Relaxed structures: TaIr3

Biaxial strain was applied to TaIr3 in the (001) plane. Positive strain is tensile. The atoms and the rest of the lattice relaxed, so that the only stress is the imposed one.

TaIr3 (Pm-3m), relaxed in vdW-DF-C09 (SIESTA):
{"group": "Pm-3m", "cell": {"a": 3.892}, "sites": [["Ir", "3c", 0, 0.5, 0.5], ["Ta", "1a", 0, 0, 0]]}

TaIr3 (Pm-3m), +0.75% biaxial strain in the (001) plane, relaxed in r2SCAN (VASP):
{"group": "P4/mmm", "cell": {"a": 3.934, "c": 3.881}, "sites": [["Ir", "1c", 0.5, 0.5, 0], ["Ir", "2e", 0, 0.5, 0.5], ["Ta", "1a", 0, 0, 0]]}

TaIr3 (Pm-3m), +0.75% biaxial strain in the (001) plane, relaxed in PBEsol (VASP):
{"group": "P4/mmm", "cell": {"a": 3.914, "c": 3.861}, "sites": [["Ir", "1c", 0.5, 0.5, 0], ["Ir", "2e", 0, 0.5, 0.5], ["Ta", "1a", 0, 0, 0]]}

TaIr3 (Pm-3m), +0.75% biaxial strain in the (001) plane, relaxed in SCAN (VASP):
{"group": "P4/mmm", "cell": {"a": 3.88, "c": 3.829}, "sites": [["Ir", "1c", 0.5, 0.5, 0], ["Ir", "2e", 0, 0.5, 0.5], ["Ta", "1a", 0, 0, 0]]}

TaIr3 (Pm-3m), +0.75% biaxial strain in the (001) plane, relaxed in vdW-DF-C09 (SIESTA):
{"group": "P4/mmm", "cell": {"a": 3.921, "c": 3.867}, "sites": [["Ir", "1c", 0.5, 0.5, 0], ["Ir", "2e", 0, 0.5, 0.5], ["Ta", "1a", 0, 0, 0]]}

TaIr3 (Pm-3m), +1.5% biaxial strain in the (001) plane, relaxed in r2SCAN (VASP):
{"group": "P4/mmm", "cell": {"a": 3.964, "c": 3.857}, "sites": [["Ir", "1c", 0.5, 0.5, 0], ["Ir", "2e", 0, 0.5, 0.5], ["Ta", "1a", 0, 0, 0]]}

TaIr3 (Pm-3m), +1.5% biaxial strain in the (001) plane, relaxed in PBEsol (VASP):
{"group": "P4/mmm", "cell": {"a": 3.944, "c": 3.836}, "sites": [["Ir", "1c", 0.5, 0.5, 0], ["Ir", "2e", 0, 0.5, 0.5], ["Ta", "1a", 0, 0, 0]]}

TaIr3 (Pm-3m), +1.5% biaxial strain in the (001) plane, relaxed in SCAN (VASP):
{"group": "P4/mmm", "cell": {"a": 3.909, "c": 3.807}, "sites": [["Ir", "1c", 0.5, 0.5, 0], ["Ir", "2e", 0, 0.5, 0.5], ["Ta", "1a", 0, 0, 0]]}

TaIr3 (Pm-3m), +1.5% biaxial strain in the (001) plane, relaxed in vdW-DF-C09 (SIESTA):
{"group": "P4/mmm", "cell": {"a": 3.95, "c": 3.84}, "sites": [["Ir", "1c", 0.5, 0.5, 0], ["Ir", "2e", 0, 0.5, 0.5], ["Ta", "1a", 0, 0, 0]]}

TaIr3 (Pm-3m), +2.25% biaxial strain in the (001) plane, relaxed in r2SCAN (VASP):
{"group": "P4/mmm", "cell": {"a": 3.993, "c": 3.833}, "sites": [["Ir", "1c", 0.5, 0.5, 0], ["Ir", "2e", 0, 0.5, 0.5], ["Ta", "1a", 0, 0, 0]]}

TaIr3 (Pm-3m), +2.25% biaxial strain in the (001) plane, relaxed in PBEsol (VASP):
{"group": "P4/mmm", "cell": {"a": 3.973, "c": 3.813}, "sites": [["Ir", "1c", 0.5, 0.5, 0], ["Ir", "2e", 0, 0.5, 0.5], ["Ta", "1a", 0, 0, 0]]}

TaIr3 (Pm-3m), +2.25% biaxial strain in the (001) plane, relaxed in SCAN (VASP):
{"group": "P4/mmm", "cell": {"a": 3.938, "c": 3.787}, "sites": [["Ir", "1c", 0.5, 0.5, 0], ["Ir", "2e", 0, 0.5, 0.5], ["Ta", "1a", 0, 0, 0]]}

TaIr3 (Pm-3m), +2.25% biaxial strain in the (001) plane, relaxed in vdW-DF-C09 (SIESTA):
{"group": "P4/mmm", "cell": {"a": 3.98, "c": 3.817}, "sites": [["Ir", "1c", 0.5, 0.5, 0], ["Ir", "2e", 0, 0.5, 0.5], ["Ta", "1a", 0, 0, 0]]}

TaIr3 (Pm-3m), +2.25% biaxial strain in the (001) plane, other dimensions held, relaxed in r2SCAN (VASP):
{"group": "P4/mmm", "cell": {"a": 3.993, "c": 3.905}, "sites": [["Ir", "1c", 0.5, 0.5, 0], ["Ir", "2e", 0, 0.5, 0.5], ["Ta", "1a", 0, 0, 0]]}

TaIr3 (Pm-3m), +2.25% biaxial strain in the (001) plane, other dimensions held, relaxed in PBEsol (VASP):
{"group": "P4/mmm", "cell": {"a": 3.973, "c": 3.885}, "sites": [["Ir", "1c", 0.5, 0.5, 0], ["Ir", "2e", 0, 0.5, 0.5], ["Ta", "1a", 0, 0, 0]]}

TaIr3 (Pm-3m), +2.25% biaxial strain in the (001) plane, other dimensions held, relaxed in SCAN (VASP):
{"group": "P4/mmm", "cell": {"a": 3.938, "c": 3.851}, "sites": [["Ir", "1c", 0.5, 0.5, 0], ["Ir", "2e", 0, 0.5, 0.5], ["Ta", "1a", 0, 0, 0]]}

TaIr3 (Pm-3m), +2.25% biaxial strain in the (001) plane, other dimensions held, relaxed in vdW-DF-C09 (SIESTA):
{"group": "P4/mmm", "cell": {"a": 3.98, "c": 3.892}, "sites": [["Ir", "1c", 0.5, 0.5, 0], ["Ir", "2e", 0, 0.5, 0.5], ["Ta", "1a", 0, 0, 0]]}
